Relaxed structures: ZrTi3Te8

Sheets with different numbers of (0001) layers were taken from layered ZrTi3Te8, stacked as in the bulk. Each sheet stands free in vacuum, and its atoms and in-plane lattice relaxed.

ZrTi3Te8 (R-3m), relaxed in LDA (CP2K):
{"group": "R-3m", "cell": {"a": 7.46, "c": 20.381}, "sites": [["Te", "6c", 0, 0, 0.2502], ["Te", "18h", 0.0104, 0.5052, 0.2475], ["Ti", "9e", 0, 0.5, 0], ["Zr", "3a", 0, 0, 0]]}

A sheet of ZrTi3Te8 (R-3m), 1 layer, relaxed in r2SCAN+D3(BJ) (our DFT code):
12
Lattice="7.6493 0 0 -3.8246 6.6245 0 0 0 16.5449" pbc="T T F"
Te 1.974 1.14 6.529
Te 5.675 1.14 6.529
Te 3.825 4.345 6.529
Te 0 4.416 6.588
Zr 0 0 8.272
Ti 3.825 0 8.272
Ti -1.912 3.312 8.272
Ti 1.912 3.312 8.272
Te 3.825 2.208 9.957
Te 0 2.28 10.016
Te -1.851 5.485 10.016
Te 1.851 5.485 10.016

A sheet of ZrTi3Te8 (R-3m), 1 layer, relaxed in rVV10 (our DFT code):
12
Lattice="7.6919 0 0 -3.8459 6.6614 0 0 0 16.5449" pbc="T T F"
Te 1.983 1.145 6.491
Te 5.708 1.145 6.491
Te 3.846 4.371 6.491
Te 0 4.441 6.551
Zr 0 0 8.272
Ti 3.846 0 8.272
Ti -1.923 3.331 8.272
Ti 1.923 3.331 8.272
Te 3.846 2.22 9.994
Te 0 2.29 10.054
Te -1.862 5.516 10.054
Te 1.862 5.516 10.054

A sheet of ZrTi3Te8 (R-3m), 1 layer, relaxed in LDA (CP2K):
12
Lattice="7.4482 0 0 -3.7241 6.4503 0 0 0 16.5449" pbc="T T F"
Te 1.922 1.109 6.517
Te 5.527 1.109 6.517
Te 3.724 4.231 6.517
Te 0 4.3 6.576
Zr 0 0 8.272
Ti 3.724 0 8.272
Ti -1.862 3.225 8.272
Ti 1.862 3.225 8.272
Te 0 2.219 10.027
Te 3.724 2.15 9.969
Te -1.802 5.341 10.027
Te 1.802 5.341 10.027

A sheet of ZrTi3Te8 (R-3m), 2 layers, relaxed in r2SCAN+D3(BJ) (our DFT code):
24
Lattice="7.6381 0 0 -3.819 6.6148 0 0 0 23.468" pbc="T T F"
Te 1.974 1.14 6.534
Te 5.664 1.14 6.534
Te 3.819 4.336 6.534
Te 0 4.41 6.596
Zr 0 0 8.276
Ti 3.819 0 8.286
Ti -1.91 3.307 8.286
Ti 1.91 3.307 8.286
Te 3.819 2.205 9.971
Te 0 2.272 10.021
Te -1.851 5.479 10.021
Te 1.851 5.479 10.021
Te -1.851 3.341 13.447
Te 1.851 3.341 13.447
Te 0 6.547 13.447
Te 0 0 13.497
Ti 0 2.205 15.182
Zr 3.819 2.205 15.192
Ti -1.91 5.512 15.182
Ti 1.91 5.512 15.182
Te 1.845 1.065 16.934
Te 5.793 1.065 16.934
Te 0 4.41 16.872
Te 3.819 4.484 16.934

A sheet of ZrTi3Te8 (R-3m), 2 layers, relaxed in rVV10 (our DFT code):
24
Lattice="7.6952 0 0 -3.8476 6.6642 0 0 0 23.468" pbc="T T F"
Te 1.988 1.148 6.471
Te 5.707 1.148 6.471
Te 0 4.443 6.536
Te 3.848 4.369 6.471
Zr 0 0 8.246
Ti 3.848 0 8.26
Ti -1.924 3.332 8.26
Ti 1.924 3.332 8.26
Te 3.848 2.221 9.981
Te 0 2.285 10.032
Te -1.868 5.522 10.032
Te 1.868 5.522 10.032
Te -1.868 3.364 13.436
Te 1.868 3.364 13.436
Te 0 6.6 13.436
Te 0 0 13.487
Ti 0 2.222 15.208
Zr 3.848 2.221 15.222
Ti -1.924 5.553 15.208
Ti 1.924 5.553 15.208
Te 0 4.443 16.932
Te 1.86 1.074 16.997
Te 5.835 1.074 16.997
Te 3.848 4.517 16.997

A sheet of ZrTi3Te8 (R-3m), 2 layers, relaxed in LDA (CP2K):
24
Lattice="7.4488 0 0 -3.7244 6.4509 0 0 0 23.468" pbc="T T F"
Te 1.926 1.112 6.566
Te 5.523 1.112 6.566
Te 3.724 4.227 6.566
Te 0 4.301 6.63
Zr 0 0 8.315
Ti 3.724 0 8.33
Ti -1.862 3.226 8.33
Ti 1.862 3.226 8.33
Te 3.724 2.15 10.026
Te 0 2.213 10.076
Te -1.808 5.344 10.076
Te 1.808 5.344 10.076
Te 0 0 13.442
Te -1.808 3.257 13.392
Te 1.808 3.257 13.392
Te 0 6.388 13.392
Ti 0 2.151 15.138
Ti -1.862 5.376 15.138
Ti 1.862 5.376 15.138
Zr 3.724 2.15 15.154
Te 0 4.301 16.838
Te 1.799 1.038 16.902
Te 5.65 1.038 16.902
Te 3.724 4.374 16.902

A sheet of ZrTi3Te8 (R-3m), 3 layers, relaxed in r2SCAN+D3(BJ) (our DFT code):
36
Lattice="7.6356 0 0 -3.8178 6.6126 0 0 0 30.3911" pbc="T T F"
Te 1.973 1.139 6.542
Te 5.662 1.139 6.542
Te 3.818 4.334 6.542
Te 0 4.408 6.604
Zr 0 0 8.284
Ti 3.818 0 8.295
Ti -1.909 3.306 8.295
Ti 1.909 3.306 8.295
Te 3.818 2.204 9.98
Te 0 2.271 10.03
Te -1.851 5.477 10.03
Te 1.851 5.477 10.03
Te 0 0 13.508
Te -1.848 3.341 13.455
Te 1.848 3.341 13.455
Te 0 6.542 13.455
Ti 0 2.204 15.196
Zr 3.818 2.204 15.196
Ti -1.909 5.511 15.196
Ti 1.909 5.511 15.196
Te 1.848 1.067 16.936
Te 5.788 1.067 16.936
Te 0 4.408 16.883
Te 3.818 4.479 16.936
Te 0 2.137 20.361
Te 3.818 2.204 20.411
Te -1.967 5.544 20.361
Te 1.967 5.544 20.361
Ti 1.909 1.102 22.096
Ti 5.727 1.102 22.096
Zr 0 4.408 22.107
Ti 3.818 4.408 22.096
Te 0 0 23.787
Te 3.818 0.074 23.85
Te 1.973 3.269 23.85
Te 5.662 3.269 23.85

A sheet of ZrTi3Te8 (R-3m), 3 layers, relaxed in rVV10 (our DFT code):
36
Lattice="7.6962 0 0 -3.8481 6.6651 0 0 0 30.3911" pbc="T T F"
Te 1.989 1.148 6.459
Te 5.708 1.148 6.459
Te 0 4.443 6.524
Te 3.848 4.369 6.459
Zr 0 0 8.233
Ti 3.848 -0.001 8.25
Ti -1.924 3.333 8.25
Ti 1.924 3.333 8.25
Te 3.848 2.222 9.969
Te 0 2.285 10.02
Te -1.869 5.523 10.02
Te 1.869 5.523 10.02
Te -1.865 3.367 13.417
Te 1.865 3.367 13.417
Te 0 6.597 13.417
Te 0 0 13.472
Ti 0 2.222 15.196
Zr 3.848 2.222 15.196
Ti -1.924 5.554 15.196
Ti 1.924 5.554 15.196
Te 0 4.443 16.919
Te 1.865 1.077 16.974
Te 5.831 1.077 16.974
Te 3.848 4.511 16.974
Te 0 2.158 20.371
Te 3.848 2.222 20.422
Te -1.979 5.586 20.371
Te 1.979 5.586 20.371
Ti 1.924 1.111 22.141
Ti 5.773 1.111 22.141
Ti 3.848 4.444 22.141
Zr 0 4.443 22.158
Te 0 0 23.867
Te 3.848 0.075 23.933
Te 1.989 3.295 23.933
Te 5.708 3.295 23.933

A sheet of ZrTi3Te8 (R-3m), 3 layers, relaxed in LDA (CP2K):
36
Lattice="7.4493 0 0 -3.7246 6.4512 0 0 0 30.3911" pbc="T T F"
Te 1.926 1.112 6.614
Te 5.523 1.112 6.614
Te 3.725 4.227 6.614
Te 0 4.301 6.678
Zr 0 0 8.362
Ti 3.725 -0.001 8.378
Ti -1.862 3.226 8.378
Ti 1.862 3.226 8.378
Te 0 2.213 10.124
Te 3.725 2.15 10.074
Te -1.808 5.345 10.124
Te 1.808 5.345 10.124
Te -1.804 3.259 13.441
Te 1.804 3.259 13.441
Te 0 6.384 13.441
Te 0 0 13.496
Ti 0 2.15 15.196
Zr 3.725 2.15 15.196
Ti -1.862 5.376 15.196
Ti 1.862 5.376 15.196
Te 0 4.301 16.895
Te 1.804 1.042 16.95
Te 5.645 1.042 16.95
Te 3.725 4.368 16.95
Te 0 2.088 20.267
Te 3.725 2.15 20.318
Te -1.916 5.407 20.267
Te 1.916 5.407 20.267
Ti 1.862 1.075 22.013
Ti 5.587 1.075 22.013
Zr 0 4.301 22.029
Ti 3.725 4.301 22.013
Te 0 0 23.713
Te 3.725 0.074 23.778
Te 1.926 3.189 23.778
Te 5.523 3.189 23.778
